Computed properties of SrLi2GeS2Se2 (C2)

This crystal was built from SrAg2GeS2Se2 (C2) by replacing Ag by Li.

r2SCAN: meta-GGA DFT, gave the structure
HSE06: hybrid DFT, relaxed for itself
PBEsol: plane-wave DFT, relaxed for itself

Computing times, on virtual CPUs of a shared AMD EPYC server
Method | k-points | One run
r2SCAN | 7×7×7 | 3 min on 1 CPU
PBEsol | 7×7×7 | 1.7 min on 1 CPU
r2SCAN+rVV10 | 7×7×7 | 1.7 min on 1 CPU
HSE06 | 7×7×7 | 84 s on 8 CPUs
One run is the wall time to compute the 8-atom cell from scratch, at fixed geometry with those k-points, plus any analysis of its bands, orbitals and charges, which differs between methods.

The formation energy's elemental references include the S8 molecule.

Band gap (eV): r2SCAN gives 2.03, HSE06 gives 2.62, PBEsol gives 1.44
Formation energy (eV/atom): r2SCAN gives −1.377, HSE06 gives −1.315, PBEsol gives −1.209
Volume per atom (Å³): r2SCAN gives 22.68, HSE06 gives 22.65, PBEsol gives 21.94
Harmonic-mean electron mass (m_e): r2SCAN gives 0.420, HSE06 gives 0.398
Harmonic-mean hole mass (m_e): r2SCAN gives 0.76, HSE06 gives 0.73

In r2SCAN the gap is direct; the valence edge is mainly Se p and S p.

At 0 K, r2SCAN finds no imaginary vibration at the zone centre.

{"space_group": "C2 (No. 5)", "abc_angstrom": [10.379, 6.728, 6.731], "angles": [90, 129.45, 90], "sites": [["S", "4c", 0.1624, 0.3, 0.4677], ["Ge", "2b", 0, 0.4865, 0.5], ["Se", "4c", 0.3368, 0.1946, 0.1374], ["Sr", "2a", 0, 0.008, 0], ["Li", "4c", 0.2505, 0.0009, 0.7341]]}

Sr has 4 S at 3.14 to 3.33 and 4 Se at 3.19 to 3.25 Å; Li has 2 S at 2.45 to 2.46 and 2 Se at 2.60 to 2.61 Å; Ge has 2 S at 2.22 and 2 Se at 2.35 Å.